Computed properties of Cs2NaMnClF5 (I4mm)

Cs2NaMnClF5 was derived from Cs2NaFeCl6 (Fm-3m) by replacing 83.3% of the Cl by F in an ordered pattern, then replacing Fe by Mn.

The geometry is from HSE06 (VASP, 520 eV cutoff) under symmetry constraints. Values from r2SCAN (VASP) and the machine-learned potential PET-OMat-S+D3(BJ) follow a separate relaxation.

Computing times, on virtual CPUs of a shared Intel Xeon server
Method | k-points | One run
HSE06 (VASP) | 3×3×3 | not given
r2SCAN (VASP) | 5×5×5 | not given
PET-OMat-S+D3(BJ) | n/a | under 1 s on 1 CPU
PBEsol+DMFT (w2dynamics) | 6×6×6 | 11 min on 8 CPUs
One run is the wall time to compute the 10-atom cell from scratch, at fixed geometry with those k-points, plus any analysis of its bands, orbitals and charges, which differs between methods. Semilocal runs correct the energies, forces and stresses of HSE06 (VASP) for a coarse k-mesh, and a single run's time leaves them out. DMFT's k-points and times are for primitive cells, which can have fewer atoms, and one run covers its bands and all the iterations of its loop.

The formation energy's elemental references include antiferromagnetic fcc Mn. The HSE06 k-mesh is coarse, which can put its gap about 0.05 eV off. The spins were started parallel, and another order may lie lower.

The crystal is tetragonal (I4mm). Its primitive cell in fractional coordinates:
a, b, c = 6.628, 6.628, 6.491 Å; α, β, γ = 60.68°, 60.68°, 58.63°
Na 0.0309 0.0309 0.9691
F 0.694 0.2868 0.306
F 0.2868 0.694 0.7132
F 0.2868 0.694 0.306
F 0.694 0.2868 0.7132
F 0.2605 0.2605 0.7395
Cl 0.7596 0.7596 0.2404
Mn 0.483 0.483 0.517
Cs 0.2521 0.2521 0.2479
Cs 0.7521 0.7521 0.7479

Property | HSE06 | r2SCAN | PET-OMat-S+D3(BJ)
Band gap (eV) | 3.63 | 1.34 | n/a
Formation energy (eV/atom) | −2.665 | −2.815 | n/a
Spin moment per atom (μB) | 0.40 | 0.40 | n/a
Volume per atom (Å³) | 20.14 | 19.41 | 19.80
Harmonic-mean hole mass (m_e) | n/a | 6.26 | n/a

TASK in the program GPAW has no result, as it didn't converge within the allowed steps. Dynamical mean-field theory (PBEsol+DMFT in w2dynamics; U = 6.8 eV and J = 0.76 eV on Mn d; a static U of 4 eV on Cl p and 12 eV on F p) describes the paramagnet at 600 K. Such results depend on U and J, and a gap is typically 0.6 eV off. The paramagnet is an insulator, whose states are 54% Mn d just below the gap and 85% just above. It has a gap of about 3.3 eV and unscreened d moments of up to 3.9 μB.

At 0 K, PET-OMat-S+D3(BJ) finds it unstable against strain.